Orthorhombic CsRb3Cu2O4 from first principles

CsRb3Cu2O4 was modelled from Cs2NiO2 (I4/mmm) by replacing 75% of the Cs by Rb in an ordered pattern, then replacing Ni by Cu.

Structure relaxed by r2SCAN in our DFT code. Also run on that structure: PBEsol+U (VASP; U = 5.3 eV on Ni d, U = 5.2 eV on Cu d). Relaxed separately: the hybrid HSE06 (our DFT code) and PBEsol (our DFT code).

Computing times, on virtual CPUs of a shared Intel Xeon server
Method | k-points | One run
r2SCAN (our DFT code) | 6×6×6 | 4.4 min on 2 CPUs
PBEsol (our DFT code) | 6×6×6 | 4.1 min on 1 CPU
PBEsol+U (VASP) | 6×6×6 | not given
r2SCAN+rVV10 (our DFT code) | 6×6×6 | 2.4 min on 2 CPUs
HSE06 (our DFT code) | 6×6×6 | 2 min on 12 CPUs
PBEsol+DMFT (w2dynamics) | 6×6×6 | not given
One run is the wall time to compute the 10-atom cell from scratch, at fixed geometry with those k-points, plus any analysis of its bands, orbitals and charges, which differs between methods. DMFT's k-points and times are for primitive cells, which can have fewer atoms, and one run covers its bands and all the iterations of its loop.

The density of states is a broadened average over interpolated bands, and can be 20% or more from the value at the Fermi level itself. Bulk CsRb3Cu2O4 was computed with parallel spins. At its relaxed geometry under PBEsol, the lower of two antiparallel starts ends within 15 meV per magnetic atom, so the true order is left open.

The crystal is orthorhombic (Amm2). Its primitive cell in POSCAR format:
CsRb3Cu2O4
1.0
4.1983 4.1983 0
4.1922 -4.1922 0
-2.0992 -2.0992 -6.6867
O Cu Rb Cs
4 2 3 1
Direct
0.8677 0 0.7355
0.376 0.5 0.7521
0.6333 0.5 0.2667
0.1247 0 0.2493
0.9963 0 0.9927
0.5046 0.5 0.0092
0.6534 0 0.3069
0.1545 0.5 0.3091
0.847 0.5 0.6939
0.3423 0 0.6847

Property | r2SCAN | HSE06 | PBEsol | PBEsol+U
Band gap (eV) | 0.09 | 1.87 | 0.00 | 0.00
Formation energy (eV/atom) | −1.115 | −0.954 | −1.012 | n/a
Spin moment per atom (μB) | 0.20 | 0.20 | 0.20 | 0.20
Volume per atom (Å³) | 23.54 | 24.16 | 22.71 | n/a
Density of states at E_F (states/eV per atom) | n/a | n/a | 0.77 | 0.73
Highest phonon at Γ (cm⁻¹) | 776 | n/a | 764 | n/a

The r2SCAN gap is so narrow that the bands may be crossed or inverted. Dynamical mean-field theory (PBEsol+DMFT in w2dynamics; U = 9.4 eV and J = 0.98 eV on Cu d; a static U of 8 eV on O p) describes the paramagnet at 600 K. Such results depend on U and J, and a gap is typically 0.6 eV off. The paramagnet is an insulator, whose states are 26% Cu d just below the gap and 81% just above. It has a gap of about 1.6 eV and unscreened d moments of up to 0.9 μB.

At 0 K, r2SCAN finds no imaginary vibration at the zone centre.